Computed properties of Ca4CSI2 (C2/m)

This crystal was derived from Ca4CTeI2 (C2/m; itself made from Ca2PI by substitution) by replacing Te by S.

Method
Structure relaxed by PBE in the program GPAW. Also run on that structure: the hybrid HSE06@PBE (GPAW). Relaxed separately: the machine-learned potential MACE-MPA-0.

Computing times, on virtual CPUs of a shared server
Method | k-points | One run
PBE (GPAW) | 6×6×3 | 5.2 min on 2 CPUs
HSE06@PBE (GPAW) | 4×4×2 | 6 min on 2 CPUs
MACE-MPA-0 | n/a | under 1 s on 1 CPU
One run is the wall time to compute the 8-atom cell from scratch, at fixed geometry with those k-points, plus any analysis of its bands, orbitals and charges, which differs between methods.

Spin-orbit coupling is left out of the properties listed below, though the crystal holds I. The formation energy's elemental references include diamond-cubic C, the I2 molecule and the S8 molecule.

Properties
Band gap (eV): PBE gives 0.90, HSE06@PBE gives 1.76
Formation energy (eV/atom): PBE gives −1.191, MACE-MPA-0 gives −1.190
Volume per atom (Å³): PBE gives 27.04, MACE-MPA-0 gives 26.80
Bulk modulus (GPa): PBE gives 37, MACE-MPA-0 gives 38
Harmonic-mean electron mass (m_e): PBE gives 0.540
Shear modulus (GPa): PBE gives 24, MACE-MPA-0 gives 24
Debye temperature from elasticity (K): PBE gives 287, MACE-MPA-0 gives 287
Highest TO phonon at Γ (cm⁻¹): PBE gives 419, MACE-MPA-0 gives 342

In PBE the gap is nearly direct; the valence edge is mainly C p and Ca d; the conduction edge is mainly Ca d.

Stability
At 0 K, PBE finds no imaginary vibration at the zone centre.

Structure
Monoclinic, C2/m (No. 12), with a = 15.005 Å, b = 4.058 Å, c = 7.209 Å, β = 99.8°
C 2d (0, 1/2, 1/2)
Ca 4i (0.0885, 0, 0.393), 4i (0.4106, 0, 0.176)
S 2a (0, 0, 0)
I 4i (0.7446, 0, 0.243)